Relaxed structures from a DFT study of Sc on C's site in SiC (F-43m)

They can include metastable forms and reference structures, such as a clean host or a free molecule. Learned potentials proposed many of the starting structures, and made any amorphous part.

A periodic cell (C35ScSi36, charge +2, atomic moments summing to 0.5 μB), relaxed in r2SCAN:
72
Lattice="0 -4.3567 8.7134 8.7134 0 4.3567 -4.3567 8.7134 0" pbc="T T T"
Si 0.002 0.119 0.045
C -1.212 3.337 1.065
Sc 1.828 1.647 1.862
Si -0.397 2.227 2.248
Si -2.256 4.395 2.195
Si 0.043 6.484 2.204
Si 2.591 -0.536 2.627
C 1.041 3.217 3.247
C 1.029 -1.131 3.343
C 3.323 1.063 3.346
C -1.111 5.428 3.281
C 3.248 5.43 3.276
C 1.111 7.608 3.285
C -1.219 1.058 3.365
Si -0.044 0.01 4.392
Si 4.406 -0.043 4.423
Si 6.484 2.184 4.353
Si -0.03 4.338 4.374
Si 4.332 4.358 4.369
Si -2.193 6.481 4.438
Si 2.198 6.536 4.369
Si 2.163 2.178 4.453
C 1.112 5.427 5.419
C 3.26 -1.104 5.481
C 1.058 1.099 5.451
C 5.444 1.088 5.479
C -1.117 3.247 5.454
C 3.26 3.266 5.464
C -3.3 5.421 5.484
C 5.397 5.47 5.459
C 3.268 7.661 5.472
Si -0.053 -2.17 6.519
Si 2.165 0.032 6.517
Si -2.199 4.322 6.541
Si 2.167 4.354 6.549
Si 0.033 6.512 6.509
Si 4.318 6.543 6.544
Si 6.5 -0.022 6.566
Si -0.031 2.179 6.555
Si 4.347 2.174 6.559
C 1.027 -1.03 7.54
C -1.026 5.396 7.536
C 5.418 -1.112 7.635
C -1.124 1.092 7.633
C 3.247 1.084 7.632
C 1.078 3.255 7.628
C 5.411 3.274 7.646
C 3.245 5.446 7.634
C -3.289 3.293 7.668
Si 2.225 -2.13 8.355
Si 6.519 -2.181 8.713
Si -0.039 0.005 8.708
Si 4.335 -0.011 8.707
Si -2.217 2.178 8.723
Si 2.169 2.177 8.718
Si 0.011 4.349 8.709
Si 4.323 4.355 8.731
Si 6.453 2.178 8.771
C 5.449 -3.287 9.806
C 3.228 -1.154 9.773
C 7.579 -1.086 9.804
C 1.08 1.061 9.793
C 5.378 1.079 9.849
C -1.05 3.218 9.78
C 3.245 3.262 9.818
Si 4.431 -2.195 10.891
Si 2.156 0.029 10.882
Si 6.502 0.006 10.901
Si 4.323 2.19 10.923
Si 2.183 4.349 10.91
C 7.592 -3.232 11.989
C 5.409 -1.082 11.988

A periodic cell (C71ScSi72, charge +2, atomic moments summing to 0.6 μB), relaxed in r2SCAN:
144
Lattice="-8.7134 -6.535 6.535 -8.7134 -6.535 -6.535 8.7134 -6.535 6.535" pbc="T T T"
C -9.763 -7.586 -5.419
Si -6.322 -6.961 -4.137
C -7.652 -7.713 -3.181
C -5.413 -5.495 -3.23
Si -10.887 -8.719 -2.18
Si -6.525 -8.782 -2.105
Si -4.308 -6.573 -2.126
C -11.969 -9.812 -1.095
C -7.63 -9.838 -1.056
C -3.281 -9.804 -1.097
C -9.807 -7.64 -1.073
C -5.443 -7.638 -1.07
C -3.251 -5.443 -1.075
Si -8.714 -13.07 0.007
Si -10.873 -10.892 -0.005
Si -6.532 -10.914 0.019
Si -2.21 -10.89 -0.018
Si -8.713 -8.726 0.016
Si -4.355 -8.726 0.016
Si -6.531 -6.55 0.025
Si -2.167 -6.537 0.009
Si -4.337 -4.355 0.018
Si -2.146 -2.156 0.01
Si 0.082 -12.941 0.078
C -11.958 -11.997 1.083
C -7.626 -11.984 1.096
C -3.266 -11.986 1.094
C -9.803 -9.808 1.102
C -5.443 -9.818 1.093
C -1.19 -9.735 1.063
C -7.62 -7.638 1.097
C -3.286 -7.606 1.086
C 1.08 -7.62 1.082
C -5.446 -5.439 1.091
C -1.073 -5.447 1.082
C -3.245 -3.256 1.089
C 1.096 -3.27 1.098
Sc 1.873 -11.227 1.873
Si -10.87 -13.082 2.188
Si -6.532 -13.062 2.17
Si -2.21 -13.098 2.193
Si -12.96 -10.899 2.179
Si -8.707 -10.891 2.191
Si -4.358 -10.899 2.185
Si -10.875 -8.708 2.188
Si -6.53 -8.73 2.178
Si -2.23 -8.67 2.193
Si 2.174 -8.631 2.177
Si -8.706 -6.547 2.183
Si -4.36 -6.529 2.174
Si -0.006 -6.529 2.184
Si -2.158 -4.359 2.164
Si 2.174 -4.368 2.188
Si -0.011 -2.201 2.181
Si -0.394 -10.855 2.258
C -7.625 -14.138 3.242
C -3.234 -5.452 3.233
C -11.965 -14.173 3.275
C -3.281 -14.178 3.276
C -9.8 -11.98 3.276
C -5.443 -11.986 3.268
C -11.964 -9.8 3.286
C -7.62 -9.798 3.282
C -3.276 -9.804 3.28
C 1.051 -9.818 3.282
C -9.79 -7.622 3.283
C -5.439 -7.641 3.251
C -1.093 -7.624 3.269
C 3.274 -7.627 3.281
C 1.088 -5.454 3.275
C -1.087 -3.278 3.272
C 3.271 -3.282 3.279
C -1.209 -12.023 3.373
Si -6.526 -15.204 4.302
Si -6.523 -6.564 4.322
Si -4.295 -4.352 4.293
Si -10.881 -15.263 4.362
Si -8.707 -13.07 4.355
Si -4.361 -13.072 4.36
Si -0.021 -13.082 4.395
Si -10.867 -10.89 4.376
Si -6.532 -10.897 4.354
Si -2.242 -10.891 4.423
Si -8.697 -8.694 4.382
Si -4.365 -8.719 4.36
Si -0.032 -8.706 4.38
Si 4.37 -8.711 4.371
Si -2.175 -6.533 4.355
Si 2.172 -6.535 4.371
Si -0.002 -4.368 4.364
Si 4.359 -4.376 4.364
Si 2.174 -10.9 4.468
C -7.653 -16.269 5.342
C -5.346 -5.487 5.324
C -9.8 -14.162 5.444
C -5.449 -14.161 5.443
C -7.619 -11.983 5.444
C -5.446 -9.814 5.447
C -3.259 -7.636 5.442
C 1.085 -7.633 5.449
C -1.088 -5.453 5.448
C -9.784 -18.485 5.463
C -3.302 -11.995 5.484
C 1.079 -11.998 5.473
C -9.785 -9.792 5.459
C -1.098 -9.813 5.462
C 3.281 -9.799 5.461
C -7.597 -7.588 5.483
C 5.461 -7.622 5.455
C 3.268 -5.457 5.452
Si -6.472 -17.4 6.138
Si -8.721 -15.243 6.527
Si -4.338 -15.241 6.508
Si -6.533 -13.064 6.529
Si -2.185 -13.08 6.547
Si -8.701 -10.894 6.535
Si -6.535 -8.738 6.524
Si -2.176 -8.719 6.545
Si 2.174 -8.709 6.549
Si -4.326 -6.544 6.517
Si 4.36 -6.541 6.539
Si -4.375 -10.905 6.553
Si -0.012 -10.896 6.558
C -5.437 -16.354 7.592
C -3.271 -14.172 7.635
C -5.455 -11.99 7.642
C -1.086 -12 7.631
C -3.247 -9.838 7.622
C 1.088 -9.805 7.626
C -5.367 -7.711 7.6
C -1.088 -7.628 7.625
C 3.27 -7.626 7.623
Si -4.348 -13.07 8.72
Si -2.17 -10.915 8.715
Si 2.178 -10.892 8.712
Si -4.292 -8.781 8.731
Si 0.001 -8.712 8.709
Si 4.36 -8.717 8.705
C -3.258 -11.992 9.814
C 1.093 -11.986 9.801
C -1.097 -9.804 9.785
C 3.275 -9.802 9.79
Si -2.157 -13.068 10.911
Si -0.019 -10.889 10.856

A periodic cell (C35ScSi36, charge +2, atomic moments summing to 1.8 μB), relaxed in r2SCAN:
72
Lattice="0 -4.3567 8.7134 8.7134 0 4.3567 -4.3567 8.7134 0" pbc="T T T"
Si 0.034 0.066 0.078
C -1.198 3.335 1.066
Sc 1.738 1.654 1.755
Si -2.259 4.404 2.198
Si 0.042 6.48 2.203
Si -0.416 2.382 2.387
Si 2.466 -0.492 2.506
C 3.27 1.049 3.297
C -1.189 1.056 3.35
C 1.05 3.26 3.266
C -1.112 5.435 3.287
C 3.251 5.431 3.281
C 1.097 7.605 3.285
C 1.022 -1.172 3.359
Si -0.036 -0.008 4.393
Si 4.378 -0.038 4.396
Si 2.156 2.176 4.427
Si 6.499 2.165 4.355
Si -0.032 4.357 4.391
Si 4.331 4.351 4.367
Si -2.199 6.476 4.44
Si 2.189 6.532 4.375
C 1.056 1.099 5.443
C 1.103 5.428 5.435
C 3.255 -1.105 5.475
C 5.433 1.082 5.467
C -1.115 3.254 5.464
C 3.256 3.259 5.455
C -3.296 5.412 5.493
C 5.394 5.463 5.457
C 3.251 7.63 5.475
Si -0.048 -2.193 6.538
Si 2.167 0.044 6.509
Si 6.509 -0.019 6.549
Si 4.348 2.174 6.55
Si 0.042 6.521 6.513
Si 4.304 6.524 6.548
Si -0.032 2.174 6.555
Si -2.209 4.319 6.558
Si 2.163 4.342 6.551
C 5.431 -1.105 7.637
C 1.028 -1.03 7.554
C -1.121 1.077 7.628
C 3.252 1.09 7.63
C 1.075 3.247 7.63
C 5.417 3.268 7.645
C -1.039 5.393 7.569
C 3.241 5.427 7.639
C -3.286 3.263 7.658
Si 2.376 -1.964 8.313
Si 6.522 -2.191 8.718
Si -0.033 0.013 8.713
Si 4.357 0.01 8.705
Si -2.214 2.159 8.713
Si 2.171 2.176 8.721
Si 0.013 4.333 8.722
Si 4.324 4.346 8.738
Si 6.46 2.179 8.781
C 5.445 -3.293 9.808
C 3.252 -1.111 9.785
C 7.588 -1.1 9.811
C 1.087 1.06 9.797
C 5.396 1.078 9.845
C -1.038 3.179 9.776
C 3.248 3.254 9.823
Si 4.414 -2.201 10.889
Si 2.167 0.039 10.892
Si 6.508 -0.011 10.901
Si 4.332 2.182 10.923
Si 2.184 4.343 10.918
C 7.604 -3.261 12.003
C 5.412 -1.096 11.992

A periodic cell (C35ScSi36, charge +4, net moment 1 μB), relaxed in HSE06:
72
Lattice="0 -4.3567 8.7134 8.7134 0 4.3567 -4.3567 8.7134 0" pbc="T T T"
C -1.142 3.289 1.059
Si -0.173 2.179 2.165
Si -2.227 4.362 2.177
Si 0.052 6.476 2.194
Si 2.55 -0.549 2.733
C 3.261 1.069 3.249
C 1.076 3.212 3.181
C -1.144 1.076 3.281
C -1.113 5.436 3.268
C 3.242 5.434 3.259
C 1.088 7.615 3.272
C 1.014 -1.181 3.363
Si 2.147 2.192 4.335
Si 6.487 2.201 4.348
Si -0.029 4.32 4.335
Si -0.052 0.009 4.372
Si 4.418 -0.006 4.4
Si 8.533 -0.003 4.361
Si 4.322 4.361 4.358
Si 2.165 6.508 4.352
Si -2.217 6.42 4.457
C 3.243 -1.094 5.444
C 1.037 1.139 5.393
C 3.241 3.253 5.425
C 1.087 5.405 5.41
C 5.437 1.104 5.459
C -1.124 3.281 5.455
C -3.322 5.403 5.498
C 5.41 5.449 5.452
C 3.215 7.608 5.48
Si 2.139 0.114 6.432
Si -0.054 -2.177 6.519
Si 6.498 -0.002 6.549
Si -0.044 2.194 6.534
Si 4.339 2.194 6.527
Si 2.169 4.338 6.526
Si 0.06 6.525 6.481
Si 4.316 6.502 6.539
Si -2.218 4.347 6.554
C 1.014 -0.999 7.529
C 5.422 -1.094 7.625
C -1.128 1.116 7.631
C 3.244 1.089 7.612
C 1.071 3.254 7.614
C 5.417 3.27 7.625
C 3.236 5.43 7.625
C -1.096 5.46 7.635
C -3.293 3.328 7.712
Si 2.56 -1.624 8.147
Si 6.531 -2.175 8.704
Si -0.045 0.03 8.707
Si 4.404 0.066 8.706
Si -2.222 2.169 8.741
Si 2.166 2.179 8.712
Si 6.498 2.201 8.726
Si 0.07 4.348 8.71
Si 4.318 4.34 8.714
Sc 2.162 -3.267 9.799
C 5.449 -3.269 9.798
C 3.26 -1.105 9.771
C 7.582 -1.079 9.805
C 1.081 1.072 9.78
C 5.425 1.124 9.835
C -1.093 3.276 9.831
C 3.243 3.261 9.811
Si 4.426 -2.172 10.887
Si 2.157 0.002 10.869
Si 6.51 0.018 10.9
Si 4.319 2.194 10.913
Si 2.166 4.349 10.887
C 7.567 -3.238 11.978
C 5.41 -1.069 11.981

A periodic cell (C35ScSi36, charge +3), relaxed in HSE06:
72
Lattice="0 -4.3567 8.7134 8.7134 0 4.3567 -4.3567 8.7134 0" pbc="T T T"
C -1.145 3.288 1.058
Si -0.17 2.174 2.159
Si -2.223 4.36 2.181
Si 0.044 6.483 2.197
Si 2.553 -0.533 2.731
C 1.074 3.213 3.182
C -1.144 1.079 3.282
C 3.279 1.084 3.255
C -1.111 5.425 3.27
C 3.242 5.434 3.259
C 1.095 7.614 3.272
C 1.007 -1.182 3.364
Si 2.152 2.193 4.33
Si 6.482 2.199 4.348
Si -0.029 4.319 4.337
Si -0.048 0.009 4.371
Si 4.406 -0.007 4.387
Si 8.533 0.003 4.364
Si 4.323 4.364 4.358
Si -2.215 6.432 4.446
Si 2.162 6.509 4.351
C 3.244 -1.094 5.442
C 1.045 1.137 5.392
C 3.242 3.259 5.424
C 1.083 5.41 5.411
C 5.433 1.101 5.459
C -1.121 3.277 5.457
C -3.316 5.405 5.499
C 5.412 5.451 5.454
C 3.214 7.608 5.478
Si 2.143 0.099 6.444
Si -0.054 -2.173 6.52
Si -0.039 2.19 6.532
Si 4.337 2.195 6.527
Si 2.165 4.341 6.525
Si 0.045 6.527 6.496
Si 4.316 6.508 6.542
Si 6.497 -0.002 6.55
Si -2.214 4.345 6.558
C 1.004 -0.994 7.523
C 5.431 -1.092 7.625
C -1.128 1.116 7.631
C 3.247 1.1 7.61
C 1.07 3.252 7.613
C 5.417 3.272 7.625
C -1.079 5.444 7.629
C 3.236 5.43 7.626
C -3.299 3.326 7.712
Si 2.545 -1.653 8.159
Si 6.528 -2.174 8.703
Si -0.044 0.027 8.707
Si 4.392 0.056 8.701
Si -2.218 2.176 8.743
Si 2.165 2.178 8.71
Si 6.498 2.201 8.726
Si 0.063 4.344 8.711
Si 4.322 4.343 8.717
Sc 2.158 -3.275 9.803
C 5.449 -3.269 9.798
C 3.274 -1.097 9.768
C 7.58 -1.078 9.805
C 1.081 1.07 9.783
C 5.423 1.124 9.83
C -1.076 3.266 9.832
C 3.243 3.263 9.81
Si 4.418 -2.167 10.883
Si 2.158 -0.003 10.866
Si 6.508 0.021 10.898
Si 4.319 2.195 10.912
Si 2.164 4.348 10.887
C 7.565 -3.237 11.976
C 5.409 -1.066 11.98

A periodic cell (C35ScSi36, charge +2, net moment 1 μB), relaxed in HSE06:
72
Lattice="0 -4.3567 8.7134 8.7134 0 4.3567 -4.3567 8.7134 0" pbc="T T T"
Si 0.009 0.128 0.056
C -1.218 3.345 1.06
Sc 1.84 1.68 1.876
Si -0.414 2.232 2.248
Si -2.257 4.401 2.197
Si 0.055 6.475 2.198
Si 2.582 -0.534 2.618
C 1.04 3.209 3.24
C 1.033 -1.138 3.35
C 3.316 1.059 3.34
C -1.108 5.436 3.281
C 3.247 5.431 3.277
C 1.104 7.611 3.285
C -1.221 1.056 3.369
Si -0.044 0.008 4.394
Si 4.407 -0.036 4.426
Si 6.482 2.185 4.353
Si -0.027 4.334 4.366
Si 4.332 4.361 4.37
Si -2.197 6.471 4.447
Si 2.199 6.541 4.369
Si 2.162 2.181 4.453
C -1.115 3.246 5.449
C 1.112 5.426 5.412
C 3.259 -1.105 5.474
C 1.059 1.101 5.45
C 5.446 1.091 5.483
C 3.262 3.267 5.464
C -3.304 5.412 5.491
C 5.396 5.474 5.46
C 3.272 7.668 5.471
Si -0.057 -2.172 6.517
Si 2.167 0.033 6.513
Si -2.197 4.315 6.541
Si 2.167 4.355 6.547
Si 0.034 6.51 6.503
Si 4.317 6.546 6.546
Si 6.498 -0.023 6.568
Si -0.03 2.181 6.555
Si 4.346 2.175 6.561
C 1.023 -1.027 7.532
C -1.023 5.391 7.532
C 5.414 -1.115 7.633
C -1.126 1.095 7.631
C 3.25 1.081 7.633
C 1.081 3.255 7.628
C 5.413 3.274 7.646
C 3.245 5.446 7.634
C -3.291 3.3 7.679
Si 2.223 -2.131 8.336
Si 6.518 -2.182 8.711
Si -0.039 0.006 8.704
Si 4.33 -0.018 8.71
Si -2.216 2.178 8.725
Si 2.173 2.177 8.717
Si 0.015 4.347 8.709
Si 4.321 4.353 8.73
Si 6.449 2.175 8.774
C 5.452 -3.29 9.806
C 3.224 -1.167 9.772
C 7.576 -1.086 9.804
C 1.089 1.053 9.788
C -1.042 3.212 9.784
C 3.246 3.262 9.822
C 5.37 1.078 9.851
Si 4.433 -2.197 10.891
Si 2.161 0.022 10.883
Si 6.5 0.007 10.901
Si 4.325 2.193 10.93
Si 2.184 4.35 10.914
C 7.596 -3.234 11.998
C 5.407 -1.081 11.988

A periodic cell (C35ScSi36, charge +1), relaxed in HSE06:
72
Lattice="0 -4.3567 8.7134 8.7134 0 4.3567 -4.3567 8.7134 0" pbc="T T T"
Si 0.155 0.174 0.166
C -1.217 3.367 1.047
Sc 1.865 1.856 1.865
Si 2.227 -0.402 2.231
Si -0.404 2.225 2.206
Si -2.238 4.415 2.186
Si 0.06 6.486 2.19
C 1.054 3.266 3.239
C 3.265 1.039 3.256
C -1.087 5.443 3.274
C 3.28 5.467 3.278
C 1.115 7.62 3.271
C 1.05 -1.213 3.366
C -1.213 1.06 3.351
Si 6.508 2.183 4.335
Si -0.023 -0.011 4.357
Si 4.368 -0.026 4.353
Si 2.177 2.185 4.421
Si -0.007 4.357 4.356
Si 4.352 4.367 4.355
Si -2.177 6.479 4.417
Si 2.227 6.576 4.368
C 3.274 -1.097 5.443
C 1.071 1.104 5.413
C 5.437 1.088 5.438
C -1.089 3.255 5.435
C 3.276 3.272 5.443
C 1.135 5.446 5.402
C 5.406 5.477 5.447
C -3.272 5.407 5.482
C 3.301 7.681 5.472
Si -0.03 -2.178 6.509
Si 2.186 0.045 6.48
Si 6.506 -0.015 6.539
Si -0.011 2.175 6.53
Si 4.364 2.182 6.535
Si -2.172 4.317 6.537
Si 2.174 4.354 6.529
Si 0.052 6.526 6.485
Si 4.312 6.528 6.547
C 1.051 -1.003 7.494
C -0.993 5.401 7.517
C 5.431 -1.102 7.621
C -1.1 1.075 7.6
C 3.268 1.096 7.61
C 1.095 3.252 7.61
C 5.433 3.277 7.629
C 3.247 5.426 7.627
C -3.249 3.307 7.684
Si 2.22 -2.136 8.314
Si 6.528 -2.186 8.697
Si -0.011 0.007 8.69
Si 4.353 0.005 8.694
Si -2.178 2.155 8.696
Si 2.192 2.184 8.706
Si 0.022 4.332 8.707
Si 4.345 4.354 8.724
Si 6.475 2.182 8.762
C 5.474 -3.296 9.8
C 3.264 -1.115 9.751
C 7.594 -1.096 9.785
C 1.114 1.065 9.777
C 5.396 1.095 9.84
C -0.992 3.139 9.774
C 3.271 3.267 9.817
Si 4.441 -2.199 10.872
Si 6.519 0 10.876
Si 2.2 0.079 10.88
Si 4.365 2.221 10.936
Si 2.224 4.359 10.926
C 7.659 -3.239 12.022
C 5.425 -1.083 11.969

A periodic cell (C35ScSi36, net moment 1 μB), relaxed in HSE06:
72
Lattice="0 -4.3567 8.7134 8.7134 0 4.3567 -4.3567 8.7134 0" pbc="T T T"
Si 0.048 0.135 0.094
C -1.224 3.356 1.056
Sc 1.768 1.484 1.81
Si 2.155 4.348 2.17
Si -2.255 4.4 2.198
Si 0.03 6.499 2.216
Si -0.389 2.282 2.274
Si 2.668 -0.58 2.698
C 1.043 3.224 3.243
C 1.024 -1.113 3.339
C 3.319 1.077 3.342
C -1.109 5.409 3.284
C 3.244 5.421 3.27
C 1.134 7.604 3.288
C -1.221 1.068 3.369
Si 4.386 -0.059 4.402
Si -0.042 0.016 4.385
Si 2.162 2.184 4.406
Si 6.488 2.18 4.353
Si -0.027 4.319 4.359
Si 4.332 4.362 4.367
Si -2.18 6.499 4.423
Si 2.205 6.534 4.368
C 1.064 1.109 5.441
C 1.105 5.424 5.415
C 3.261 -1.107 5.504
C 5.441 1.086 5.477
C -1.119 3.246 5.456
C 3.257 3.267 5.455
C -3.295 5.423 5.485
C 5.395 5.482 5.462
C 3.256 7.65 5.464
Si -0.048 -2.171 6.528
Si 2.167 0.035 6.516
Si -2.202 4.322 6.549
Si 2.167 4.355 6.544
Si 0.035 6.513 6.51
Si 4.315 6.563 6.548
Si 6.507 -0.017 6.56
Si -0.03 2.182 6.552
Si 4.344 2.174 6.551
C 1.021 -1.012 7.535
C -1.02 5.397 7.534
C 5.423 -1.11 7.634
C -1.127 1.098 7.63
C 3.249 1.089 7.634
C 1.081 3.256 7.627
C 5.404 3.275 7.644
C 3.245 5.447 7.636
C -3.303 3.281 7.656
Si 2.248 -2.092 8.358
Si 6.517 -2.18 8.717
Si -0.04 0.013 8.711
Si 4.323 -0.025 8.711
Si -2.217 2.195 8.72
Si 2.165 2.175 8.723
Si 0.006 4.349 8.709
Si 4.325 4.359 8.733
Si 6.449 2.178 8.772
C 5.445 -3.285 9.812
C 3.225 -1.151 9.771
C 7.58 -1.083 9.807
C 1.083 1.058 9.8
C 5.373 1.078 9.843
C -1.053 3.233 9.769
C 3.245 3.263 9.817
Si 4.392 -2.193 10.891
Si 6.499 0.007 10.902
Si 4.322 2.188 10.928
Si 2.19 4.351 10.923
C 7.604 -3.239 12
C 5.406 -1.084 11.986

A periodic cell (C35ScSi36, net moment 1 μB), relaxed in HSE06:
72
Lattice="0 -4.3567 8.7134 8.7134 0 4.3567 -4.3567 8.7134 0" pbc="T T T"
C -1.053 3.242 1.068
Si 0.172 2.006 2.008
Si -2.147 4.319 2.183
Si 2.175 4.38 2.2
Si -0.012 6.535 2.214
Si 2.255 -0.071 2.594
C -1.045 1.078 3.247
C 1.113 3.241 3.225
C -1.092 5.423 3.28
C 3.25 5.459 3.287
C 1.086 7.625 3.28
C 1.046 -1.181 3.398
C 3.362 1.143 3.393
Si -2.145 2.181 4.328
Si 0.001 4.313 4.327
Si 3.945 8.639 4.278
Si -0.025 0.009 4.383
Si 4.408 0.007 4.41
Si 2.185 2.23 4.369
Si 6.515 2.217 4.36
Si 4.336 4.37 4.37
Si -2.172 6.486 4.406
Si 2.128 6.492 4.37
C 3.268 -1.081 5.447
C 1.083 1.137 5.424
C -1.093 3.266 5.443
C 5.479 1.1 5.486
C 3.264 3.295 5.473
C -3.295 5.428 5.476
C 1.046 5.417 5.45
C 5.44 5.431 5.478
C 3.157 7.531 5.5
Si -0.027 -2.156 6.537
Si 4.351 -2.155 6.541
Si 2.18 0.062 6.487
Si -0.012 2.196 6.537
Si 4.363 2.198 6.545
Si -2.197 4.348 6.486
Si 2.165 4.37 6.548
Si 6.538 0.002 6.58
Si 4.342 6.524 6.568
C 1.039 -0.96 7.526
C 5.435 -1.08 7.641
C -1.111 1.119 7.628
C 3.265 1.111 7.619
C -3.341 3.266 7.643
C 1.072 3.273 7.629
C 5.454 3.27 7.63
C 3.248 5.445 7.647
C -1.117 5.504 7.626
Si 2.247 -1.775 8.628
Si 6.521 -2.159 8.721
Si -0.027 0.027 8.714
Si 4.394 0.062 8.713
Si -2.207 2.125 8.734
Si 2.167 2.182 8.712
Si 4.344 4.349 8.713
Si 0.032 4.37 8.711
Sc 1.806 -4.004 9.071
C 5.402 -3.245 9.791
C 7.593 -1.072 9.818
C 3.348 -0.961 9.841
C 1.076 1.102 9.809
C 5.465 1.138 9.797
C 3.242 3.274 9.794
C -1.105 3.277 9.87
Si 4.352 -2.142 10.911
Si 6.513 0.023 10.899
Si 4.32 2.187 10.889
Si 2.12 4.356 10.852
C 7.493 -3.22 11.891
C 5.429 -1.054 11.995

A periodic cell (C35ScSi36, charge -1), relaxed in HSE06:
72
Lattice="0 -4.3567 8.7134 8.7134 0 4.3567 -4.3567 8.7134 0" pbc="T T T"
C -1.062 3.249 1.077
Si 0.171 2.008 2.013
Si -2.151 4.323 2.183
Si 2.171 4.371 2.202
Si -0.016 6.539 2.217
Si 2.332 -0.148 2.61
C 1.102 3.25 3.237
C -1.054 1.09 3.259
C -1.093 5.42 3.281
C 3.25 5.452 3.286
C 1.092 7.624 3.28
C 1.037 -1.185 3.393
C 3.368 1.153 3.385
Si 3.933 8.571 4.2
Si -2.15 2.183 4.338
Si 0 4.319 4.337
Si -0.025 0.015 4.375
Si 4.408 0.007 4.402
Si 2.181 2.232 4.36
Si 6.525 2.216 4.364
Si 4.337 4.37 4.369
Si -2.173 6.487 4.402
Si 2.134 6.493 4.37
C 3.266 -1.078 5.441
C 1.085 1.139 5.423
C 5.479 1.1 5.488
C -1.097 3.272 5.453
C 3.262 3.292 5.474
C -3.293 5.426 5.481
C 1.044 5.424 5.451
C 5.44 5.436 5.477
C 3.166 7.529 5.506
Si -0.031 -2.155 6.53
Si 4.344 -2.15 6.547
Si 2.177 0.055 6.489
Si -0.016 2.198 6.539
Si 4.362 2.199 6.548
Si -2.202 4.348 6.515
Si 2.16 4.37 6.549
Si 6.549 0.008 6.58
Si 4.341 6.52 6.568
C 1.027 -0.966 7.521
C 5.442 -1.078 7.634
C -1.11 1.124 7.632
C 3.261 1.111 7.62
C -3.336 3.257 7.639
C 1.064 3.275 7.63
C 5.452 3.272 7.633
C 3.246 5.442 7.648
C -1.114 5.505 7.62
Si 2.315 -1.756 8.559
Si 6.518 -2.157 8.718
Si -0.03 0.022 8.719
Si 4.394 0.057 8.712
Si -2.207 2.149 8.735
Si 2.161 2.184 8.712
Si 4.343 4.348 8.715
Si 0.005 4.371 8.711
Sc 1.764 -3.954 9.13
C 5.397 -3.248 9.786
C 7.591 -1.067 9.812
C 1.077 1.097 9.811
C 5.457 1.142 9.801
C 3.24 3.271 9.79
C 3.354 -0.966 9.85
C -1.096 3.269 9.87
Si 2.121 4.355 10.849
Si 4.359 -2.14 10.91
Si 6.513 0.029 10.901
Si 4.319 2.195 10.9
C 7.493 -3.213 11.88
C 5.436 -1.055 11.997

A periodic cell (C35ScSi36, charge +5), relaxed in HSE06:
72
Lattice="0 -4.3567 8.7134 8.7134 0 4.3567 -4.3567 8.7134 0" pbc="T T T"
C -1.171 3.312 1.058
Sc 1.974 1.79 1.596
Si -2.245 4.389 2.186
Si 0.051 6.486 2.204
Si -0.372 2.225 2.258
Si 2.435 -0.496 2.515
C 1.079 3.171 3.141
C 3.239 1.054 3.223
C 1.033 -1.175 3.346
C -1.192 1.045 3.33
C -1.099 5.438 3.267
C 3.259 5.44 3.273
C 1.092 7.617 3.276
Si 6.5 2.181 4.343
Si -0.029 4.328 4.338
Si -0.043 -0.012 4.385
Si 4.404 -0.028 4.396
Si 8.644 0.014 4.407
Si 2.157 2.173 4.388
Si 4.338 4.354 4.36
Si -2.191 6.443 4.444
Si 2.187 6.53 4.358
C 1.041 1.114 5.415
C 5.433 1.097 5.447
C -1.101 3.272 5.448
C 3.251 3.252 5.425
C 1.112 5.391 5.394
C 5.409 5.453 5.444
C 3.256 -1.101 5.466
C -3.298 5.41 5.485
C 3.244 7.62 5.482
Si -0.028 -2.197 6.532
Si 6.492 -0.02 6.537
Si 2.165 0.106 6.458
Si -0.031 2.192 6.549
Si 4.352 2.191 6.528
Si -2.209 4.337 6.55
Si 2.177 4.331 6.536
Si 0.094 6.51 6.459
Si 4.314 6.497 6.537
C 5.425 -1.107 7.63
C 1.056 -1.045 7.588
C -1.107 1.093 7.627
C 3.258 1.095 7.617
C 1.079 3.26 7.621
C 5.426 3.269 7.628
C -1.069 5.416 7.62
C 3.247 5.424 7.623
C -3.274 3.305 7.689
Si 2.624 -1.713 8.094
Si 6.551 -2.189 8.708
Si -0.03 0.028 8.716
Si 4.434 0.095 8.694
Si -2.212 2.153 8.714
Si 2.178 2.199 8.711
Si 0.046 4.348 8.725
Si 4.329 4.344 8.719
Si 6.482 2.203 8.76
C 3.31 -1.059 9.746
C 5.478 -3.287 9.798
C 7.605 -1.098 9.815
C 1.086 1.09 9.779
C -1.079 3.237 9.783
C 3.26 3.259 9.818
C 5.434 1.116 9.854
Si 4.505 -2.182 10.879
Si 6.535 0.006 10.899
Si 2.177 0.089 10.868
Si 4.341 2.201 10.918
Si 2.2 4.345 10.906
C 7.612 -3.25 12.008
C 5.433 -1.074 11.987
